Relaxed structures: HfTiSi2

One point defect at a time was put into HfTiSi2: Ti vacancy; Hf vacancy. The perfect cell has 32 atoms. Its lattice was held, and the atoms relaxed.

A neutral Ti vacancy in HfTiSi2 (Pmn21), 32-atom cell, relaxed in PBEsol (VASP):
31
Lattice="0 6.6411 5.0983 0 -6.6411 5.0983 7.3747 0 5.0983" pbc="T T T"
Si 0 -1.803 3.283
Si 0 1.238 4.32
Si 0 -5.421 4.369
Ti 5.496 -0.509 4.416
Si 3.696 1.305 4.385
Ti 1.87 -0.504 4.485
Hf 0 -2.833 5.734
Hf 3.699 -2.831 5.73
Hf 0 3.822 5.745
Hf 3.676 3.81 5.73
Si 1.821 1.861 5.823
Si 1.794 -4.878 5.864
Si 5.58 1.764 5.864
Si 1.842 -1.299 6.919
Si 5.586 -1.16 6.932
Si 1.789 5.481 6.932
Ti 0 0.499 6.991
Ti 3.658 0.5 7.008
Hf 1.836 -3.801 8.304
Hf 5.562 -3.818 8.306
Si 3.715 -1.864 8.339
Hf 1.812 2.823 8.306
Hf 5.538 2.84 8.304
Si 3.659 4.777 8.339
Si 0 -1.85 8.372
Ti 1.879 -0.509 9.514
Si 3.679 1.305 9.483
Ti 5.505 -0.504 9.583
Si 5.553 1.861 10.921
Si 5.533 -1.299 12.017
Ti 3.717 0.5 12.106

A neutral Hf vacancy in HfTiSi2 (Pmn21), 32-atom cell, relaxed in PBEsol (VASP):
31
Lattice="0 6.6411 5.0983 0 -6.6411 5.0983 7.3747 0 5.0983" pbc="T T T"
Si 0.003 -1.846 3.277
Si 0.064 1.377 4.311
Si 3.623 1.377 4.311
Si 0.018 -5.363 4.385
Ti 1.844 -0.503 4.471
Ti 5.533 -0.487 4.469
Hf 3.696 -2.826 5.735
Si 5.509 1.838 5.808
Si 1.844 1.889 5.796
Hf 3.698 3.826 5.756
Si 1.844 -4.756 5.917
Si 1.844 -1.305 6.915
Si 1.844 5.363 6.923
Si 5.509 -1.282 6.951
Ti 0.021 0.498 7.003
Ti 3.666 0.498 7.003
Ti 7.37 0.471 6.984
Hf 5.554 -3.819 8.289
Hf 1.844 2.812 8.3
Hf 5.508 2.822 8.289
Si 0.059 -1.95 8.358
Si 3.628 -1.95 8.358
Si 3.685 4.795 8.376
Si 3.67 1.279 9.484
Ti 1.844 -0.481 9.561
Ti 5.529 -0.487 9.567
Hf 7.366 -2.826 10.833
Si 5.553 1.838 10.906
Hf 7.364 3.826 10.855
Si 5.553 -1.282 12.05
Ti 3.692 0.471 12.082
